Relaxed structures: K2N2F

Films of K2N2F with (010) faces were cut to different thicknesses. Each has the bulk's composition, and bare surfaces. Indices refer to the conventional cell of the ordered crystal (C2/m). The in-plane lattice was held at the bulk's, and all atoms relaxed.

K2N2F (C2/m), relaxed in PBEsol (our DFT code):
{"group": "C2/m", "cell": {"a": 6.87, "b": 3.774, "c": 7.549, "beta": 112.58}, "sites": [["F", "2a", 0, 0, 0], ["K", "4i", 0.2476, 0, 0.7849], ["N", "4i", 0.048, 0.5, 0.4505]]}

K2N2F (C2/m), relaxed in BLYP (SIESTA):
{"group": "C2/m", "cell": {"a": 7.06, "b": 3.933, "c": 7.762, "beta": 112.57}, "sites": [["F", "2a", 0, 0, 0], ["K", "4i", 0.2485, 0, 0.7849], ["N", "4i", 0.0471, 0.5, 0.4491]]}

The (010) surface of K2N2F (C2/m), 3.8 Å film, relaxed in r2SCAN (our DFT code):
10
Lattice="7.5451 -0.0133 0 -2.6542 6.4177 0 0 0 14.8887" pbc="T T F"
N 3.321 0.366 6.301
N 1.565 6.042 6.3
K 0.908 1.933 6.583
K 3.98 4.477 6.58
F 6.216 3.198 7.02
F 7.543 -0.011 7.869
K 5.306 1.268 8.306
K -0.421 5.14 8.308
N 2.892 2.834 8.588
N 1.994 3.576 8.588

The (010) surface of K2N2F (C2/m), 3.8 Å film, relaxed in PBEsol (our DFT code):
10
Lattice="7.548 0.0036 0 -2.641 6.3421 0 0 0 14.8887" pbc="T T F"
N 3.317 0.374 6.322
N 1.586 5.979 6.322
K 0.915 1.902 6.597
K 3.985 4.446 6.6
F 6.225 3.177 7.007
F 7.546 0.006 7.882
K 5.308 1.277 8.291
K -0.403 5.075 8.288
N 2.906 2.805 8.567
N 1.996 3.542 8.566

The (010) surface of K2N2F (C2/m), 3.8 Å film, relaxed in BLYP (SIESTA):
10
Lattice="7.7637 0.0118 0 -2.7096 6.5158 0 0 0 14.8887" pbc="T T F"
N 3.411 0.398 6.286
N 1.637 6.135 6.287
K 0.945 1.956 6.599
K 4.103 4.577 6.599
F 6.406 3.272 7.016
F -0.002 0.002 7.873
K 5.459 1.318 8.29
K -0.409 5.213 8.29
N 2.994 2.876 8.602
N 2.057 3.656 8.602

The (010) surface of K2N2F (C2/m), 5.7 Å film, relaxed in r2SCAN (our DFT code):
15
Lattice="7.5451 -0.0133 0 -2.6542 6.4177 0 0 0 16.7764" pbc="T T F"
N 3.287 0.308 6.352
N 1.598 6.103 6.352
K 0.833 1.819 6.606
K 4.051 4.591 6.606
F 6.215 3.199 6.706
F 7.542 -0.01 8.388
K 5.195 1.509 8.388
N 2.922 2.844 8.388
N 1.963 3.567 8.388
K -0.31 4.902 8.388
F 6.215 3.199 10.07
K 0.833 1.819 10.171
K 4.051 4.591 10.171
N 3.287 0.308 10.424
N 1.598 6.103 10.424

The (010) surface of K2N2F (C2/m), 5.7 Å film, relaxed in PBEsol (our DFT code):
15
Lattice="7.548 0.0036 0 -2.641 6.3421 0 0 0 16.7764" pbc="T T F"
N 3.287 0.319 6.381
N 1.614 6.033 6.381
K 0.844 1.805 6.615
K 4.057 4.548 6.616
F 6.224 3.178 6.704
F 7.545 0.007 8.388
K 5.199 1.512 8.388
N 2.938 2.821 8.388
N 1.963 3.531 8.388
K -0.298 4.84 8.388
F 6.225 3.178 10.072
K 0.844 1.804 10.161
K 4.057 4.547 10.161
N 3.287 0.319 10.396
N 1.614 6.033 10.396

The (010) surface of K2N2F (C2/m), 5.7 Å film, relaxed in BLYP (SIESTA):
15
Lattice="7.7637 0.0118 0 -2.7096 6.5158 0 0 0 16.7764" pbc="T T F"
N 3.377 0.338 6.312
N 1.671 6.196 6.312
K 0.86 1.856 6.557
K 4.188 4.678 6.557
F 6.406 3.273 6.669
F 7.761 0.015 8.388
K 5.351 1.556 8.388
N 3.038 2.913 8.388
N 2.01 3.621 8.388
K -0.303 4.978 8.388
F 6.406 3.273 10.108
K 0.86 1.856 10.219
K 4.188 4.678 10.219
N 3.377 0.338 10.465
N 1.671 6.196 10.465

The (010) surface of K2N2F (C2/m), 7.6 Å film, relaxed in r2SCAN (our DFT code):
20
Lattice="7.5451 -0.0133 0 -2.6542 6.4177 0 0 0 18.6641" pbc="T T F"
N 3.283 0.302 6.377
N 1.6 6.111 6.377
K 0.821 1.8 6.591
K 4.062 4.612 6.591
F 6.214 3.199 6.743
F 7.541 -0.009 8.243
K 5.221 1.531 8.413
N 2.933 2.875 8.389
N 1.951 3.537 8.389
K -0.337 4.881 8.413
N 3.278 0.328 10.275
K 0.99 1.672 10.251
K 3.894 4.74 10.251
N 1.605 6.084 10.275
F 6.214 3.199 10.421
F 7.541 -0.009 11.921
K 5.389 1.403 12.073
K -0.506 5.009 12.073
N 2.928 2.902 12.287
N 1.956 3.511 12.287

The (010) surface of K2N2F (C2/m), 7.6 Å film, relaxed in PBEsol (our DFT code):
20
Lattice="7.548 0.0036 0 -2.641 6.3421 0 0 0 18.6641" pbc="T T F"
N 3.283 0.313 6.395
N 1.617 6.04 6.395
K 0.833 1.787 6.612
K 4.067 4.566 6.612
F 6.224 3.179 6.749
F 7.544 0.008 8.235
K 5.217 1.529 8.409
N 2.946 2.85 8.403
N 1.953 3.504 8.403
K -0.318 4.825 8.409
N 3.274 0.333 10.262
K 1.003 1.654 10.255
K 3.897 4.699 10.255
N 1.626 6.021 10.261
F 6.224 3.178 10.429
F 7.544 0.007 11.915
K 5.387 1.395 12.052
K -0.488 4.958 12.052
N 2.937 2.869 12.269
N 1.962 3.484 12.269

The (010) surface of K2N2F (C2/m), 7.6 Å film, relaxed in BLYP (SIESTA):
20
Lattice="7.7637 0.0118 0 -2.7096 6.5158 0 0 0 18.6641" pbc="T T F"
N 3.375 0.336 6.246
N 1.672 6.2 6.246
K 0.854 1.834 6.512
K 4.193 4.701 6.512
F 6.405 3.274 6.693
F 7.76 0.016 8.171
K 5.365 1.554 8.341
N 3.041 2.936 8.341
N 2.005 3.6 8.341
K -0.318 4.981 8.341
N 3.36 0.342 10.323
K 1.037 1.724 10.323
K 4.01 4.812 10.323
N 1.686 6.193 10.323
F 6.405 3.274 10.493
F 7.76 0.016 11.971
K 5.547 1.443 12.153
K -0.501 5.092 12.153
N 3.026 2.942 12.418
N 2.02 3.594 12.418
